Relaxed structures: MgZn5Se2Te4

Biaxial strain was applied to MgZn5Se2Te4 in the (0001) plane. Positive strain is tensile. Indices refer to the conventional cell of the ordered crystal (P3m1). The atoms and the rest of the lattice relaxed, so that the only stress is the imposed one.

MgZn5Se2Te4 (P3m1), -2.4% biaxial strain in the (0001) plane, relaxed in HSE06 (VASP):
{"group": "P3m1", "cell": {"a": 4.163, "c": 21.412}, "sites": [["Mg", "1b", "1/3", "2/3", 0.342], ["Se", "1b", "1/3", "2/3", 0.7862], ["Se", "1c", "2/3", "1/3", 0.6349], ["Te", "1b", "1/3", "2/3", 0.116], ["Te", "1b", "1/3", "2/3", 0.4722], ["Te", "1c", "2/3", "1/3", 0.2856], ["Te", "1c", "2/3", "1/3", 0.9459], ["Zn", "1b", "1/3", "2/3", 0.6706], ["Zn", "1b", "1/3", "2/3", 0.9926], ["Zn", "1c", "2/3", "1/3", 0.1624], ["Zn", "1c", "2/3", "1/3", 0.5198], ["Zn", "1c", "2/3", "1/3", 0.8218]]}

MgZn5Se2Te4 (P3m1), -2.4% biaxial strain in the (0001) plane, relaxed in PBEsol (GPAW):
{"group": "P3m1", "cell": {"a": 4.108, "c": 21.237}, "sites": [["Mg", "1b", "1/3", "2/3", 0.3425], ["Se", "1b", "1/3", "2/3", 0.7865], ["Se", "1c", "2/3", "1/3", 0.6356], ["Te", "1b", "1/3", "2/3", 0.1149], ["Te", "1b", "1/3", "2/3", 0.4734], ["Te", "1c", "2/3", "1/3", 0.2835], ["Te", "1c", "2/3", "1/3", 0.9456], ["Zn", "1b", "1/3", "2/3", 0.6712], ["Zn", "1b", "1/3", "2/3", 0.9923], ["Zn", "1c", "2/3", "1/3", 0.1613], ["Zn", "1c", "2/3", "1/3", 0.521], ["Zn", "1c", "2/3", "1/3", 0.8222]]}

MgZn5Se2Te4 (P3m1), -2.4% biaxial strain in the (0001) plane, relaxed in r2SCAN (VASP):
{"group": "P3m1", "cell": {"a": 4.145, "c": 21.333}, "sites": [["Mg", "1b", "1/3", "2/3", 0.3421], ["Se", "1b", "1/3", "2/3", 0.7862], ["Se", "1c", "2/3", "1/3", 0.6354], ["Te", "1b", "1/3", "2/3", 0.1155], ["Te", "1b", "1/3", "2/3", 0.4729], ["Te", "1c", "2/3", "1/3", 0.2848], ["Te", "1c", "2/3", "1/3", 0.9458], ["Zn", "1b", "1/3", "2/3", 0.6708], ["Zn", "1b", "1/3", "2/3", 0.9922], ["Zn", "1c", "2/3", "1/3", 0.1618], ["Zn", "1c", "2/3", "1/3", 0.5207], ["Zn", "1c", "2/3", "1/3", 0.8219]]}

MgZn5Se2Te4 (P3m1), -1.2% biaxial strain in the (0001) plane, relaxed in HSE06 (VASP):
{"group": "P3m1", "cell": {"a": 4.214, "c": 21.256}, "sites": [["Mg", "1b", "1/3", "2/3", 0.3414], ["Se", "1b", "1/3", "2/3", 0.7866], ["Se", "1c", "2/3", "1/3", 0.6353], ["Te", "1b", "1/3", "2/3", 0.1166], ["Te", "1b", "1/3", "2/3", 0.4727], ["Te", "1c", "2/3", "1/3", 0.2863], ["Te", "1c", "2/3", "1/3", 0.9465], ["Zn", "1b", "1/3", "2/3", 0.6701], ["Zn", "1b", "1/3", "2/3", 0.992], ["Zn", "1c", "2/3", "1/3", 0.1619], ["Zn", "1c", "2/3", "1/3", 0.5192], ["Zn", "1c", "2/3", "1/3", 0.8212]]}

MgZn5Se2Te4 (P3m1), -1.2% biaxial strain in the (0001) plane, relaxed in PBEsol (GPAW):
{"group": "P3m1", "cell": {"a": 4.159, "c": 21.08}, "sites": [["Mg", "1b", "1/3", "2/3", 0.3419], ["Se", "1b", "1/3", "2/3", 0.787], ["Se", "1c", "2/3", "1/3", 0.6361], ["Te", "1b", "1/3", "2/3", 0.1156], ["Te", "1b", "1/3", "2/3", 0.474], ["Te", "1c", "2/3", "1/3", 0.2842], ["Te", "1c", "2/3", "1/3", 0.9462], ["Zn", "1b", "1/3", "2/3", 0.6707], ["Zn", "1b", "1/3", "2/3", 0.9917], ["Zn", "1c", "2/3", "1/3", 0.1607], ["Zn", "1c", "2/3", "1/3", 0.5203], ["Zn", "1c", "2/3", "1/3", 0.8216]]}

MgZn5Se2Te4 (P3m1), -1.2% biaxial strain in the (0001) plane, relaxed in r2SCAN (VASP):
{"group": "P3m1", "cell": {"a": 4.196, "c": 21.188}, "sites": [["Mg", "1b", "1/3", "2/3", 0.3414], ["Se", "1b", "1/3", "2/3", 0.7867], ["Se", "1c", "2/3", "1/3", 0.6354], ["Te", "1b", "1/3", "2/3", 0.1163], ["Te", "1b", "1/3", "2/3", 0.4731], ["Te", "1c", "2/3", "1/3", 0.2856], ["Te", "1c", "2/3", "1/3", 0.9466], ["Zn", "1b", "1/3", "2/3", 0.6704], ["Zn", "1b", "1/3", "2/3", 0.992], ["Zn", "1c", "2/3", "1/3", 0.1615], ["Zn", "1c", "2/3", "1/3", 0.5194], ["Zn", "1c", "2/3", "1/3", 0.8216]]}

MgZn5Se2Te4 (P3m1), +1.2% biaxial strain in the (0001) plane, relaxed in HSE06 (VASP):
{"group": "P3m1", "cell": {"a": 4.316, "c": 20.959}, "sites": [["Mg", "1b", "1/3", "2/3", 0.3402], ["Se", "1b", "1/3", "2/3", 0.7874], ["Se", "1c", "2/3", "1/3", 0.6359], ["Te", "1b", "1/3", "2/3", 0.1179], ["Te", "1b", "1/3", "2/3", 0.4736], ["Te", "1c", "2/3", "1/3", 0.2878], ["Te", "1c", "2/3", "1/3", 0.9476], ["Zn", "1b", "1/3", "2/3", 0.6693], ["Zn", "1b", "1/3", "2/3", 0.9909], ["Zn", "1c", "2/3", "1/3", 0.1611], ["Zn", "1c", "2/3", "1/3", 0.5179], ["Zn", "1c", "2/3", "1/3", 0.8203]]}

MgZn5Se2Te4 (P3m1), +1.2% biaxial strain in the (0001) plane, relaxed in PBEsol (GPAW):
{"group": "P3m1", "cell": {"a": 4.26, "c": 20.777}, "sites": [["Mg", "1b", "1/3", "2/3", 0.3407], ["Se", "1b", "1/3", "2/3", 0.7879], ["Se", "1c", "2/3", "1/3", 0.6369], ["Te", "1b", "1/3", "2/3", 0.1168], ["Te", "1b", "1/3", "2/3", 0.4749], ["Te", "1c", "2/3", "1/3", 0.2857], ["Te", "1c", "2/3", "1/3", 0.9474], ["Zn", "1b", "1/3", "2/3", 0.6698], ["Zn", "1b", "1/3", "2/3", 0.9905], ["Zn", "1c", "2/3", "1/3", 0.1598], ["Zn", "1c", "2/3", "1/3", 0.519], ["Zn", "1c", "2/3", "1/3", 0.8206]]}

MgZn5Se2Te4 (P3m1), +1.2% biaxial strain in the (0001) plane, relaxed in r2SCAN (VASP):
{"group": "P3m1", "cell": {"a": 4.298, "c": 20.902}, "sites": [["Mg", "1b", "1/3", "2/3", 0.3402], ["Se", "1b", "1/3", "2/3", 0.7875], ["Se", "1c", "2/3", "1/3", 0.6363], ["Te", "1b", "1/3", "2/3", 0.1174], ["Te", "1b", "1/3", "2/3", 0.474], ["Te", "1c", "2/3", "1/3", 0.287], ["Te", "1c", "2/3", "1/3", 0.9475], ["Zn", "1b", "1/3", "2/3", 0.6698], ["Zn", "1b", "1/3", "2/3", 0.9907], ["Zn", "1c", "2/3", "1/3", 0.1605], ["Zn", "1c", "2/3", "1/3", 0.5185], ["Zn", "1c", "2/3", "1/3", 0.8206]]}

MgZn5Se2Te4 (P3m1), +2.4% biaxial strain in the (0001) plane, relaxed in HSE06 (VASP):
{"group": "P3m1", "cell": {"a": 4.367, "c": 20.82}, "sites": [["Mg", "1b", "1/3", "2/3", 0.3396], ["Se", "1b", "1/3", "2/3", 0.7878], ["Se", "1c", "2/3", "1/3", 0.6363], ["Te", "1b", "1/3", "2/3", 0.1184], ["Te", "1b", "1/3", "2/3", 0.4739], ["Te", "1c", "2/3", "1/3", 0.2885], ["Te", "1c", "2/3", "1/3", 0.9481], ["Zn", "1b", "1/3", "2/3", 0.669], ["Zn", "1b", "1/3", "2/3", 0.9904], ["Zn", "1c", "2/3", "1/3", 0.1607], ["Zn", "1c", "2/3", "1/3", 0.5173], ["Zn", "1c", "2/3", "1/3", 0.82]]}

MgZn5Se2Te4 (P3m1), +2.4% biaxial strain in the (0001) plane, relaxed in PBEsol (GPAW):
{"group": "P3m1", "cell": {"a": 4.31, "c": 20.632}, "sites": [["Mg", "1b", "1/3", "2/3", 0.3401], ["Se", "1b", "1/3", "2/3", 0.7882], ["Se", "1c", "2/3", "1/3", 0.6372], ["Te", "1b", "1/3", "2/3", 0.1175], ["Te", "1b", "1/3", "2/3", 0.4754], ["Te", "1c", "2/3", "1/3", 0.2865], ["Te", "1c", "2/3", "1/3", 0.9479], ["Zn", "1b", "1/3", "2/3", 0.6694], ["Zn", "1b", "1/3", "2/3", 0.99], ["Zn", "1c", "2/3", "1/3", 0.1594], ["Zn", "1c", "2/3", "1/3", 0.5184], ["Zn", "1c", "2/3", "1/3", 0.8201]]}

MgZn5Se2Te4 (P3m1), +2.4% biaxial strain in the (0001) plane, relaxed in r2SCAN (VASP):
{"group": "P3m1", "cell": {"a": 4.349, "c": 20.755}, "sites": [["Mg", "1b", "1/3", "2/3", 0.3399], ["Se", "1b", "1/3", "2/3", 0.7877], ["Se", "1c", "2/3", "1/3", 0.6366], ["Te", "1b", "1/3", "2/3", 0.1181], ["Te", "1b", "1/3", "2/3", 0.4746], ["Te", "1c", "2/3", "1/3", 0.288], ["Te", "1c", "2/3", "1/3", 0.9478], ["Zn", "1b", "1/3", "2/3", 0.6691], ["Zn", "1b", "1/3", "2/3", 0.9902], ["Zn", "1c", "2/3", "1/3", 0.1604], ["Zn", "1c", "2/3", "1/3", 0.518], ["Zn", "1c", "2/3", "1/3", 0.8197]]}

MgZn5Se2Te4 (P3m1), +2.4% biaxial strain in the (0001) plane, other dimensions held, relaxed in HSE06 (VASP):
{"group": "P3m1", "cell": {"a": 4.367, "c": 21.105}, "sites": [["Mg", "1b", "1/3", "2/3", 0.3398], ["Se", "1b", "1/3", "2/3", 0.7873], ["Se", "1c", "2/3", "1/3", 0.6358], ["Te", "1b", "1/3", "2/3", 0.1181], ["Te", "1b", "1/3", "2/3", 0.4737], ["Te", "1c", "2/3", "1/3", 0.288], ["Te", "1c", "2/3", "1/3", 0.9479], ["Zn", "1b", "1/3", "2/3", 0.6694], ["Zn", "1b", "1/3", "2/3", 0.9909], ["Zn", "1c", "2/3", "1/3", 0.1611], ["Zn", "1c", "2/3", "1/3", 0.5177], ["Zn", "1c", "2/3", "1/3", 0.8205]]}

MgZn5Se2Te4 (P3m1), +2.4% biaxial strain in the (0001) plane, other dimensions held, relaxed in PBEsol (GPAW):
{"group": "P3m1", "cell": {"a": 4.31, "c": 20.927}, "sites": [["Mg", "1b", "1/3", "2/3", 0.3403], ["Se", "1b", "1/3", "2/3", 0.7878], ["Se", "1c", "2/3", "1/3", 0.6367], ["Te", "1b", "1/3", "2/3", 0.117], ["Te", "1b", "1/3", "2/3", 0.4751], ["Te", "1c", "2/3", "1/3", 0.2858], ["Te", "1c", "2/3", "1/3", 0.9477], ["Zn", "1b", "1/3", "2/3", 0.6699], ["Zn", "1b", "1/3", "2/3", 0.9905], ["Zn", "1c", "2/3", "1/3", 0.1597], ["Zn", "1c", "2/3", "1/3", 0.5188], ["Zn", "1c", "2/3", "1/3", 0.8208]]}

MgZn5Se2Te4 (P3m1), +2.4% biaxial strain in the (0001) plane, other dimensions held, relaxed in r2SCAN (VASP):
{"group": "P3m1", "cell": {"a": 4.349, "c": 21.031}, "sites": [["Mg", "1b", "1/3", "2/3", 0.3398], ["Se", "1b", "1/3", "2/3", 0.7875], ["Se", "1c", "2/3", "1/3", 0.6362], ["Te", "1b", "1/3", "2/3", 0.1176], ["Te", "1b", "1/3", "2/3", 0.4742], ["Te", "1c", "2/3", "1/3", 0.2873], ["Te", "1c", "2/3", "1/3", 0.9477], ["Zn", "1b", "1/3", "2/3", 0.6697], ["Zn", "1b", "1/3", "2/3", 0.9906], ["Zn", "1c", "2/3", "1/3", 0.1605], ["Zn", "1c", "2/3", "1/3", 0.5183], ["Zn", "1c", "2/3", "1/3", 0.8206]]}
